Relaxed structures: PdGe

The amount of Si in PdGe was varied, by putting it in place of one Ge atom in cells of 32, 16 and 8 atoms. In each cell the atoms and the lattice relaxed.

PdGe (Pnma), relaxed in SCAN (VASP):
{"group": "Pnma", "cell": {"a": 5.712, "b": 3.583, "c": 6.206}, "sites": [["Ge", "4c", 0.185, 0.25, 0.4197], ["Pd", "4c", 0.0023, 0.25, 0.809]]}

Si substituting for Ge in PdGe (Pnma), 6.25% Si, relaxed in r2SCAN (our DFT code):
32
Lattice="-5.7787 0 -6.2854 5.7797 0 -6.2863 5.7792 -7.0719 -0.0005" pbc="T T T"
Pd -0.013 -0.862 -11.38
Pd 2.864 -4.42 -10.626
Ge 6.861 -6.183 -9.906
Ge 1.06 -2.649 -9.909
Ge 4.706 -4.42 -8.943
Ge -1.069 -0.894 -8.94
Pd 2.907 -6.195 -8.228
Pd 8.717 -6.136 -8.238
Pd 2.907 -2.645 -8.228
Pd 5.803 -6.187 -7.483
Pd -0.01 -2.736 -7.524
Pd 5.803 -2.653 -7.483
Ge 1.842 -4.42 -6.76
Ge -3.964 -0.891 -6.785
Ge 1.815 -0.877 -6.785
Ge 7.581 -4.42 -6.746
Ge 3.96 -6.202 -5.802
Ge 9.737 -6.181 -5.802
Ge -1.821 -2.659 -5.801
Ge 3.96 -2.638 -5.802
Pd -0.008 -4.42 -5.076
Pd -0.014 -0.906 -5.094
Pd 5.729 -4.42 -5.044
Pd 2.908 -4.42 -4.313
Pd -2.908 -0.887 -4.342
Pd 2.871 -0.881 -4.342
Ge 6.839 -6.191 -3.624
Ge 1.081 -2.657 -3.62
Si 4.699 -4.42 -2.681
Ge -1.069 -0.874 -2.654
Pd 2.937 -2.704 -1.952
Pd 5.769 -6.104 -1.238

Si substituting for Ge in PdGe (Pnma), 6.25% Si, relaxed in PBEsol (our DFT code):
32
Lattice="-5.7564 0 -6.2276 5.7575 0 -6.2286 5.757 -7.0286 -0.0005" pbc="T T T"
Pd -0.024 -0.855 -11.288
Pd 2.842 -4.393 -10.516
Ge 6.83 -6.146 -9.82
Ge 1.05 -2.633 -9.826
Ge 4.694 -4.393 -8.856
Ge -1.059 -0.886 -8.85
Pd 2.907 -6.154 -8.166
Pd 8.695 -6.102 -8.172
Pd 2.907 -2.632 -8.166
Pd 5.791 -6.146 -7.402
Pd 0.003 -2.716 -7.44
Pd 5.791 -2.64 -7.402
Ge 1.84 -4.393 -6.703
Ge 7.559 -4.393 -6.69
Ge -3.946 -0.882 -6.731
Ge 1.811 -0.875 -6.732
Ge 3.939 -6.166 -5.743
Ge 9.695 -6.143 -5.742
Ge -1.819 -2.643 -5.741
Ge 3.939 -2.62 -5.743
Pd -0.024 -0.902 -5.06
Pd -0.019 -4.393 -5.04
Pd 5.696 -4.393 -5.013
Pd 2.885 -4.393 -4.267
Pd -2.908 -0.882 -4.289
Pd 2.849 -0.875 -4.29
Ge 6.806 -6.153 -3.599
Ge 1.073 -2.64 -3.592
Si 4.686 -4.393 -2.652
Ge -1.059 -0.871 -2.622
Pd 2.937 -2.684 -1.944
Pd 5.76 -6.07 -1.213

Si substituting for Ge in PdGe (Pnma), 12.5% Si, relaxed in r2SCAN (our DFT code):
16
Lattice="-5.7475 3.5472 0.0016 5.7475 3.5472 -0.0016 0.0017 3.5472 -6.269" pbc="T T T"
Ge -1.815 4.451 -5.781
Ge -1.815 7.964 -5.781
Pd 0.003 6.208 -5.068
Pd -0.049 9.755 -5.046
Pd -2.901 6.208 -4.32
Pd 2.894 6.208 -4.301
Ge 1.06 4.432 -3.612
Ge 1.06 7.984 -3.612
Si -1.069 2.66 -2.669
Ge -1.063 6.208 -2.636
Pd -2.828 4.376 -1.948
Pd 2.92 4.492 -1.95
Pd -0.001 0.966 -1.227
Pd -0.001 4.354 -1.227
Ge 1.853 2.66 -0.492
Ge 1.766 6.208 -0.483

Si substituting for Ge in PdGe (Pnma), 12.5% Si, relaxed in PBEsol (our DFT code):
16
Lattice="-5.7184 3.5318 0.0016 5.7184 3.5318 -0.0016 0.0017 3.5318 -6.2063" pbc="T T T"
Ge -1.811 4.436 -5.714
Ge -1.811 7.926 -5.714
Pd -0.007 6.181 -5.027
Pd -0.061 9.713 -5.011
Pd -2.897 6.181 -4.262
Pd 2.866 6.181 -4.254
Ge 1.051 4.411 -3.584
Ge 1.051 7.951 -3.584
Si -1.059 2.649 -2.637
Ge -1.052 6.181 -2.597
Pd -2.802 4.359 -1.939
Pd 2.916 4.471 -1.941
Pd 0.011 0.961 -1.2
Pd 0.011 4.337 -1.2
Ge 1.849 2.649 -0.496
Ge 1.759 6.181 -0.488

Si substituting for Ge in PdGe (Pnma), 25% Si, relaxed in r2SCAN (our DFT code):
8
Lattice="0 -3.5473 0 -5.703 0 0.0016 0.0017 0 -6.2492" pbc="T T T"
Ge -1.813 -2.66 -5.76
Pd -0.03 -0.887 -5.03
Pd -2.839 -0.887 -4.275
Ge -4.66 -2.66 -3.594
Si -1.056 -0.887 -2.646
Pd -2.783 -2.66 -1.956
Pd -0.018 -2.66 -1.245
Ge -3.903 -0.887 -0.488

Si substituting for Ge in PdGe (Pnma), 25% Si, relaxed in PBEsol (our DFT code):
8
Lattice="0 -3.5379 0 -5.6744 0 0.0016 0.0018 0 -6.1802" pbc="T T T"
Ge -1.808 -2.653 -5.684
Pd -0.04 -0.884 -4.988
Pd -2.838 -0.884 -4.219
Ge -4.641 -2.653 -3.565
Si -1.045 -0.884 -2.605
Pd -2.758 -2.653 -1.944
Pd -0.005 -2.653 -1.214
Ge -3.881 -0.884 -0.495

Si substituting for Ge in PdGe (Pnma), 25% Si, relaxed in SCAN (VASP):
8
Lattice="0 -3.5475 0 -5.6744 0 0.0013 0.0014 0 -6.1817" pbc="T T T"
Ge -1.796 -2.661 -5.687
Pd -0.026 -0.887 -4.97
Pd -2.819 -0.887 -4.232
Ge -4.631 -2.661 -3.566
Si -1.062 -0.887 -2.603
Pd -2.774 -2.661 -1.93
Pd -0.023 -2.661 -1.243
Ge -3.887 -0.887 -0.491
